Relaxed structures: MgCu2SiS4

In MgCu2SiS4, one Cu atom in 8 was replaced by Hf or Re. All runs used one cell of 32 atoms, in which the atoms and the lattice relaxed.

Hf substituting for Cu in MgCu2SiS4 (Pmn21), 1 in 8, spin-polarized, relaxed in HSE06:
32
Lattice="0.0752 -6.2891 -6.2906 -0.0001 6.3367 -6.3395 7.7286 -0.0177 -6.3599" pbc="T T T"
Cu 5.819 1.14 -15.768
S 5.865 -1.147 -15.239
Hf 1.457 -0.44 -13.246
Cu 5.842 -0.969 -12.938
Si 7.606 -4.149 -12.444
S 3.628 -0.905 -12.365
Mg 3.987 1.744 -12.324
Mg 3.967 -3.39 -12.148
S 7.629 -2.083 -12.037
S 5.841 -5.108 -11.768
S 6.281 1.067 -11.682
S 3.964 4.159 -11.73
S 1.565 1.346 -11.472
Si 4.028 4.124 -9.6
Si 3.918 -2.427 -9.529
Mg 7.558 -2.293 -9.543
Mg 0.202 -2.381 -9.387
Cu 5.792 0.99 -9.374
S 2.084 5.064 -9.195
Cu 2.134 0.97 -9.138
S 5.58 -1.219 -8.669
S 2.211 -1.278 -8.644
S 3.99 2.245 -8.623
S 3.941 -4.322 -8.407
S 0.096 1.886 -8.383
Cu 5.775 -1.065 -6.356
Cu 2.071 -1.121 -6.325
Si 0.15 2.076 -6.273
S 0.035 4.158 -5.638
S 1.969 1.228 -5.548
Cu 2.135 1.023 -3.252
S 0.077 1.615 -1.881

Hf substituting for Cu in MgCu2SiS4 (Pmn21), 1 in 8, spin-polarized, relaxed in PBEsol:
32
Lattice="0.0851 -6.1894 -6.191 -0.0178 6.2673 -6.2705 7.6301 -0.0192 -6.2708" pbc="T T T"
Cu 5.763 1.172 -15.581
S 5.791 -1.046 -14.988
Hf 1.395 -0.38 -13.046
Cu 5.731 -0.956 -12.728
Si 7.538 -4.109 -12.28
S 3.556 -0.875 -12.16
Mg 3.923 1.769 -12.172
Mg 3.94 -3.353 -12.05
S 7.545 -2.012 -11.924
S 7.625 4.109 -11.825
S 5.77 -5.075 -11.584
S 6.167 1.013 -11.506
S 1.581 1.381 -11.266
Mg 7.425 -2.321 -9.456
Si 3.963 4.105 -9.483
Si 3.879 -2.349 -9.433
Cu 5.733 1.012 -9.271
Mg 0.198 -2.322 -9.228
S 1.997 5.009 -9.071
Cu 2.108 0.986 -9.038
S 2.194 -1.195 -8.488
S 5.535 -1.145 -8.526
S 3.946 2.192 -8.519
S 3.914 -4.265 -8.323
S 0.102 1.818 -8.29
Cu 5.761 -1.047 -6.263
Cu 2.021 -1.071 -6.218
Si 0.151 2.029 -6.172
S 3.913 -2.072 -5.357
S 1.963 1.157 -5.421
Cu 2.039 1.008 -3.139
S 0.074 1.574 -1.928

Hf substituting for Cu in MgCu2SiS4 (Pmn21), 1 in 8, spin-polarized, relaxed in r2SCAN:
32
Lattice="0.0812 -6.2488 -6.2449 -0.0018 6.3122 -6.3096 7.6988 -0.0145 -6.3246" pbc="T T T"
Cu 5.804 1.144 -15.69
S 5.852 -1.101 -15.12
Hf 1.45 -0.422 -13.157
Cu 5.811 -0.957 -12.835
Si 7.589 -4.115 -12.375
S 3.619 -0.911 -12.286
Mg 3.966 1.757 -12.253
Mg 3.961 -3.394 -12.11
S 7.611 -2.04 -11.982
S 5.831 -5.097 -11.688
S 6.237 1.052 -11.597
S 1.576 1.369 -11.385
Si 4.021 4.123 -9.56
Si 3.91 -2.399 -9.483
Mg 7.529 -2.279 -9.485
Mg 0.208 -2.343 -9.317
Cu 5.782 1.004 -9.324
Cu 2.112 0.989 -9.108
S 2.07 5.043 -9.144
S 2.21 -1.227 -8.578
S 5.567 -1.182 -8.607
S 3.973 2.221 -8.597
S 3.936 -4.307 -8.368
S 0.09 1.863 -8.341
Cu 2.062 -1.086 -6.288
Cu 5.791 -1.056 -6.319
Si 0.144 2.054 -6.225
S 0.022 4.151 -5.599
S 1.963 1.19 -5.488
S 3.956 -2.124 -5.387
Cu 2.095 1.006 -3.197
S 0.078 1.615 -1.909

Re substituting for Cu in MgCu2SiS4 (Pmn21), 1 in 8, spin-polarized, relaxed in HSE06:
32
Lattice="0.0049 -6.517 -6.188 0.065 6.5315 -6.203 7.5634 0.0428 -6.2382" pbc="T T T"
Cu 5.722 1.197 -15.557
S 5.582 -1.006 -14.727
S 7.614 2.06 -14.525
Si 7.562 -4.373 -12.374
Re 1.714 -1.231 -12.383
Cu 5.723 -1.158 -12.409
Si 7.584 2.065 -12.389
Mg 3.825 2.275 -12.364
S 5.806 -5.37 -11.665
S 5.855 1.052 -11.658
S 1.784 1.045 -11.614
S 7.527 4.09 -11.613
S 3.751 -1.914 -11.46
Cu 5.707 1.179 -9.35
Si 3.811 -2.037 -9.272
Cu 1.971 1.207 -9.312
Si 3.885 4.459 -9.31
Mg 0.072 -2.234 -9.112
S 3.854 2.423 -8.665
S 3.812 -4.078 -8.629
S 5.562 -1.029 -8.558
S 2.111 -1.005 -8.5
S 2.191 5.539 -8.515
Cu 1.898 -1.168 -6.192
Cu 5.777 -1.077 -6.235
Mg 3.714 2.356 -6.216
S 0.034 -2.382 -5.462
S 1.767 1.051 -5.416
S 3.847 -1.992 -5.246
Cu 1.956 1.207 -3.118
Mg 0.081 -2.249 -2.969
S 0.03 2.011 -2.083

Re substituting for Cu in MgCu2SiS4 (Pmn21), 1 in 8, spin-polarized, relaxed in PBEsol:
32
Lattice="-0.018 -6.4285 -6.1224 0.0589 6.4361 -6.1301 7.4736 0.0489 -6.1513" pbc="T T T"
Cu 5.626 1.184 -15.374
S 5.489 -0.945 -14.525
S 7.503 1.982 -14.385
Cu 5.635 -1.152 -12.267
Si 7.442 -4.311 -12.227
Re 1.66 -1.236 -12.227
Si 7.467 2.005 -12.237
Mg 3.736 2.238 -12.206
S 5.683 -5.315 -11.501
S 1.728 0.967 -11.452
S 5.737 0.988 -11.486
S 7.41 4.048 -11.458
S 3.696 -1.87 -11.364
Si 3.772 -1.995 -9.154
Cu 1.94 1.205 -9.216
Cu 5.638 1.164 -9.238
Si 3.825 4.417 -9.21
Mg 0.065 -2.177 -8.982
S 3.802 2.353 -8.601
S 3.75 -4.059 -8.541
S 5.516 -0.969 -8.419
S 2.08 -0.936 -8.368
S 2.141 5.518 -8.365
Cu 5.76 -1.045 -6.155
Mg 3.628 2.306 -6.161
Cu 1.873 -1.168 -6.121
S 0.018 -2.303 -5.423
S 1.734 0.979 -5.313
S 3.826 -1.907 -5.231
Cu 1.936 1.203 -3.077
Mg 0.092 -2.217 -2.924
S 0.022 1.952 -2.099

Re substituting for Cu in MgCu2SiS4 (Pmn21), 1 in 8, spin-polarized, relaxed in r2SCAN:
32
Lattice="0.0003 -6.4652 -6.1608 0.0629 6.4903 -6.187 7.5218 0.0495 -6.2126" pbc="T T T"
Cu 5.683 1.197 -15.507
S 5.543 -0.965 -14.655
S 7.563 2.035 -14.489
Cu 5.682 -1.133 -12.365
Si 7.509 -4.322 -12.327
Re 1.722 -1.225 -12.339
Si 7.529 2.051 -12.344
Mg 3.787 2.261 -12.32
S 5.755 -5.332 -11.603
S 1.76 1.034 -11.558
S 5.802 1.038 -11.591
S 7.487 4.092 -11.573
S 3.747 -1.896 -11.423
Cu 1.95 1.206 -9.291
Cu 5.674 1.173 -9.314
Si 3.855 4.444 -9.293
Si 3.8 -2.013 -9.222
Mg 0.069 -2.196 -9.074
S 3.825 2.393 -8.66
S 3.789 -4.066 -8.596
S 5.547 -0.994 -8.498
S 2.172 5.545 -8.483
S 2.099 -0.967 -8.449
Cu 1.885 -1.152 -6.172
Cu 5.772 -1.065 -6.201
Mg 3.676 2.329 -6.214
S 0.026 -2.325 -5.449
S 1.752 1.028 -5.379
S 3.833 -1.95 -5.251
Cu 1.946 1.209 -3.116
Mg 0.089 -2.23 -2.952
S 0.026 1.988 -2.094
